Relaxed structures: Ni2SbPS6

The amount of Cu in Ni2SbPS6 was varied, by putting it in place of one Ni atom in cells of 30 and 20 atoms. In each cell the atoms and the lattice relaxed.

Ni2SbPS6 (P31m), spin-polarized, relaxed in LDA+U (Quantum ESPRESSO):
{"group": "P31m", "cell": {"a": 5.824, "c": 6.099}, "sites": [["Ni", "2b", "1/3", "2/3", 0.9696], ["P", "1a", 0, 0, 0.8839], ["S", "3c", 0, 0.4272, 0.2018], ["S", "3c", 0, 0.6728, 0.751], ["Sb", "1a", 0, 0, 0.3188]]}

Cu substituting for Ni in Ni2SbPS6 (P31m), 16.7% Cu, spin-polarized, relaxed in rev-vdW-DF2 (VASP):
{"group": "R3", "cell": {"a": 10.294, "c": 18.713}, "sites": [["Cu", "3a", 0, 0, 0.3257], ["Ni", "3a", 0, 0, 0.6566], ["Ni", "3a", 0, 0, 0.9894], ["Ni", "9b", 0.0017, 0.6617, 0.3252], ["P", "9b", 0.0048, 0.3341, 0.9601], ["S", "9b", 0.0423, 0.8558, 0.0653], ["S", "9b", 0.0483, 0.846, 0.403], ["S", "9b", 0.0556, 0.8662, 0.7333], ["S", "9b", 0.216, 0.4405, 0.2525], ["S", "9b", 0.2162, 0.433, 0.9147], ["S", "9b", 0.2181, 0.4399, 0.5853], ["Sb", "9b", 0.0057, 0.3375, 0.1034]]}

Cu substituting for Ni in Ni2SbPS6 (P31m), 25% Cu, spin-polarized, relaxed in rev-vdW-DF2 (VASP):
20
Lattice="2.9417 -5.1503 0.4344 2.9417 5.1503 0.4344 -1.8157 0 12.2948" pbc="T T T"
S 1.075 2.196 1.408
S 3.194 0.001 1.721
S 4.015 2.953 1.842
Sb -0.29 0 1.962
S 1.416 -3.429 4.895
S 1.222 -0.118 4.866
S 4.155 -1.604 5.299
P -0.796 0 5.39
Cu 2.068 1.717 6.348
Ni 2.053 -1.717 6.454
S 0.187 -2.158 7.609
S 2.298 -0.044 7.921
S 3.053 -2.949 8.032
Sb -1.189 0 8.049
S 0.323 0.004 11.073
S 0.394 3.471 11.084
S 3.328 1.675 11.517
P -1.712 0 11.59
Ni 1.15 -1.717 12.568
Ni 1.15 1.717 12.565

Cu substituting for Ni in Ni2SbPS6 (P31m), 25% Cu, spin-polarized, relaxed in LDA+U (Quantum ESPRESSO) (doubtful):
20
Lattice="2.8863 -5.0535 0.4262 2.8863 5.0535 0.4262 -1.7825 0 12.07" pbc="T T T"
S 1.053 2.152 1.388
S 3.135 0.002 1.695
S 3.936 2.899 1.813
Sb -0.283 0 1.919
S 1.4 -3.341 4.833
S 1.207 -0.141 4.805
S 4.046 -1.572 5.224
P -0.788 0 5.334
Cu 2.035 1.684 6.188
Ni 2.015 -1.684 6.327
S 0.204 -2.134 7.487
S 2.226 -0.056 7.786
S 2.995 -2.864 7.899
Sb -1.176 0 7.96
S 0.326 0.007 10.839
S 0.39 3.399 10.849
S 3.264 1.647 11.273
P -1.679 0 11.367
Ni 1.133 -1.684 12.3
Ni 1.132 1.684 12.304

Cu substituting for Ni in Ni2SbPS6 (P31m), 25% Cu, spin-polarized, relaxed in LDA (CP2K) (doubtful):
20
Lattice="2.8898 -5.0595 0.4268 2.8898 5.0595 0.4268 -1.7874 0 12.1034" pbc="T T T"
S 1.065 2.167 1.361
S 3.13 0.001 1.666
S 3.953 2.891 1.787
Sb -0.288 0 1.948
S 1.373 -3.351 4.833
S 1.218 -0.112 4.81
S 4.071 -1.596 5.231
P -0.785 0 5.318
Cu 2.032 1.687 6.237
Ni 2.016 -1.687 6.346
S 0.19 -2.142 7.491
S 2.232 -0.039 7.792
S 3.012 -2.879 7.908
Sb -1.173 0 7.942
S 0.328 0.01 10.912
S 0.379 3.393 10.92
S 3.252 1.657 11.344
P -1.687 0 11.425
Ni 1.13 -1.687 12.346
Ni 1.129 1.687 12.349
